Relaxed structures: Zr4NO

A uniaxial stress strained Zr4NO along [001]. Positive strain is tensile. The atoms and the rest of the lattice relaxed, so that the only stress is the imposed one.

Zr4NO (I41md), relaxed in r2SCAN (VASP):
{"group": "I4_1md", "cell": {"a": 7.65, "c": 6.592}, "sites": [["N", "4a", 0, 0, 0.995], ["O", "4a", 0, 0, 0.4968], ["Zr", "8b", 0, 0.2068, 0.75], ["Zr", "8b", 0, 0.2074, 0.2424]]}

Zr4NO (I41md), -1% uniaxial strain along [001], relaxed in r2SCAN (VASP):
{"group": "I4_1md", "cell": {"a": 7.667, "c": 6.526}, "sites": [["N", "4a", 0, 0, 0.9951], ["O", "4a", 0, 0, 0.4967], ["Zr", "8b", 0, 0.2068, 0.7497], ["Zr", "8b", 0, 0.2076, 0.2426]]}

Zr4NO (I41md), -1% uniaxial strain along [001], relaxed in PBEsol (VASP):
{"group": "I4_1md", "cell": {"a": 7.605, "c": 6.463}, "sites": [["N", "4a", 0, 0, 0.995], ["O", "4a", 0, 0, 0.4968], ["Zr", "8b", 0, 0.2068, 0.7493], ["Zr", "8b", 0, 0.2076, 0.2431]]}

Zr4NO (I41md), -2% uniaxial strain along [001], relaxed in r2SCAN (VASP):
{"group": "I4_1md", "cell": {"a": 7.684, "c": 6.46}, "sites": [["N", "4a", 0, 0, 0.9952], ["O", "4a", 0, 0, 0.4966], ["Zr", "8b", 0, 0.2069, 0.7495], ["Zr", "8b", 0, 0.2078, 0.2429]]}

Zr4NO (I41md), -2% uniaxial strain along [001], relaxed in PBEsol (VASP):
{"group": "I4_1md", "cell": {"a": 7.623, "c": 6.397}, "sites": [["N", "4a", 0, 0, 0.9951], ["O", "4a", 0, 0, 0.4967], ["Zr", "8b", 0, 0.207, 0.749], ["Zr", "8b", 0, 0.208, 0.2433]]}

Zr4NO (I41md), -3% uniaxial strain along [001], relaxed in r2SCAN (VASP):
{"group": "I4_1md", "cell": {"a": 7.701, "c": 6.394}, "sites": [["N", "4a", 0, 0, 0.9953], ["O", "4a", 0, 0, 0.4965], ["Zr", "8b", 0, 0.2071, 0.7492], ["Zr", "8b", 0, 0.2082, 0.2431]]}

Zr4NO (I41md), -3% uniaxial strain along [001], relaxed in PBEsol (VASP):
{"group": "I4_1md", "cell": {"a": 7.641, "c": 6.332}, "sites": [["N", "4a", 0, 0, 0.9952], ["O", "4a", 0, 0, 0.4966], ["Zr", "8b", 0, 0.2074, 0.7488], ["Zr", "8b", 0, 0.2085, 0.2435]]}

Zr4NO (I41md), -3% uniaxial strain along [001], other dimensions held, relaxed in r2SCAN (VASP):
{"group": "I4_1md", "cell": {"a": 7.65, "c": 6.394}, "sites": [["N", "4a", 0, 0, 0.9952], ["O", "4a", 0, 0, 0.4966], ["Zr", "8b", 0, 0.2073, 0.7491], ["Zr", "8b", 0, 0.2082, 0.2432]]}

Zr4NO (I41md), -3% uniaxial strain along [001], other dimensions held, relaxed in PBEsol (VASP):
{"group": "I4_1md", "cell": {"a": 7.588, "c": 6.332}, "sites": [["N", "4a", 0, 0, 0.9951], ["O", "4a", 0, 0, 0.4968], ["Zr", "8b", 0, 0.2076, 0.7487], ["Zr", "8b", 0, 0.2085, 0.2436]]}
